Relaxed structures: Zn7Se6Te

In Zn7Se6Te, every Zn atom was replaced by Mg or Hg. Each began in the structure of Zn7Se6Te, and the atoms and the lattice relaxed within its symmetry.

Mg7Se6Te (R3m), relaxed in PBEsol (VASP):
{"group": "R3m", "cell": {"a": 4.246, "c": 72.913}, "sites": [["Mg", "3a", 0, 0, 0.0021], ["Mg", "3a", 0, 0, 0.1418], ["Mg", "3a", 0, 0, 0.2889], ["Mg", "3a", 0, 0, 0.4286], ["Mg", "3a", 0, 0, 0.5682], ["Mg", "3a", 0, 0, 0.7154], ["Mg", "3a", 0, 0, 0.8551], ["Se", "3a", 0, 0, 0.0374], ["Se", "3a", 0, 0, 0.1771], ["Se", "3a", 0, 0, 0.3242], ["Se", "3a", 0, 0, 0.4639], ["Se", "3a", 0, 0, 0.7506], ["Se", "3a", 0, 0, 0.8903], ["Te", "3a", 0, 0, 0.6064]]}

Hg7Se6Te (R3m), relaxed in PBEsol (VASP):
{"group": "R3m", "cell": {"a": 4.383, "c": 75.207}, "sites": [["Hg", "3a", 0, 0, 0.0016], ["Hg", "3a", 0, 0, 0.142], ["Hg", "3a", 0, 0, 0.2884], ["Hg", "3a", 0, 0, 0.4285], ["Hg", "3a", 0, 0, 0.5692], ["Hg", "3a", 0, 0, 0.7151], ["Hg", "3a", 0, 0, 0.8554], ["Se", "3a", 0, 0, 0.0369], ["Se", "3a", 0, 0, 0.1775], ["Se", "3a", 0, 0, 0.3234], ["Se", "3a", 0, 0, 0.464], ["Se", "3a", 0, 0, 0.7505], ["Se", "3a", 0, 0, 0.891], ["Te", "3a", 0, 0, 0.6066]]}
